Relaxed structures: ScAg2Zn

Films of ScAg2Zn with (001) faces were cut to different thicknesses. Each has the bulk's composition, and bare surfaces. Indices refer to the conventional cell of the ordered crystal (Cmcm). On the hexagonal axes of the simpler crystal in which Sc and Ag aren't told apart, (001) is of the type {0001}. The in-plane lattice was held at the bulk's, and all atoms relaxed.

The (001) surface of ScAg2Zn (Cmcm), 4.6 Å film, relaxed in r2SCAN (VASP):
8
Lattice="5.9813 0.0327 0 -2.9254 5.1091 0 0 0 15.3009" pbc="T T F"
Ag 4.47 0.855 6.214
Ag 3 3.423 6.214
Zn -0.295 3.223 6.633
Sc 1.487 0.852 6.872
Sc 1.569 4.29 8.429
Zn 3.351 1.918 8.668
Ag 0.056 1.719 9.087
Ag -1.415 4.287 9.087

The (001) surface of ScAg2Zn (Cmcm), 4.6 Å film, relaxed in PBEsol (VASP):
8
Lattice="5.8888 0.0004 0 -2.9076 5.078 0 0 0 15.3009" pbc="T T F"
Ag 4.375 0.807 6.261
Ag 2.911 3.365 6.261
Zn -0.282 3.21 6.643
Sc 1.442 0.826 6.825
Sc 1.539 4.253 8.476
Zn 3.263 1.869 8.658
Ag 0.07 1.714 9.04
Ag -1.394 4.271 9.04

The (001) surface of ScAg2Zn (Cmcm), 6.9 Å film, relaxed in r2SCAN (VASP):
12
Lattice="5.9813 0.0327 0 -2.9254 5.1091 0 0 0 17.6017" pbc="T T F"
Sc 1.57 0.899 6.514
Ag 4.519 0.896 6.481
Zn -0.116 3.326 6.51
Ag 3.06 3.444 6.481
Ag 0.024 1.703 8.801
Zn 3.1 1.775 8.801
Sc 1.497 4.249 8.801
Ag -1.445 4.268 8.801
Sc 1.57 0.899 11.088
Ag 4.519 0.896 11.121
Zn -0.116 3.326 11.091
Ag 3.06 3.444 11.121

The (001) surface of ScAg2Zn (Cmcm), 6.9 Å film, relaxed in PBEsol (VASP):
12
Lattice="5.8888 0.0004 0 -2.9076 5.078 0 0 0 17.6017" pbc="T T F"
Sc 1.506 0.862 6.484
Ag 4.423 0.864 6.505
Zn -0.108 3.31 6.527
Ag 2.984 3.377 6.505
Ag 0.046 1.703 8.801
Zn 3.026 1.733 8.801
Sc 1.489 4.224 8.801
Ag -1.415 4.256 8.801
Sc 1.506 0.862 11.118
Ag 4.423 0.864 11.096
Zn -0.108 3.31 11.075
Ag 2.984 3.377 11.096
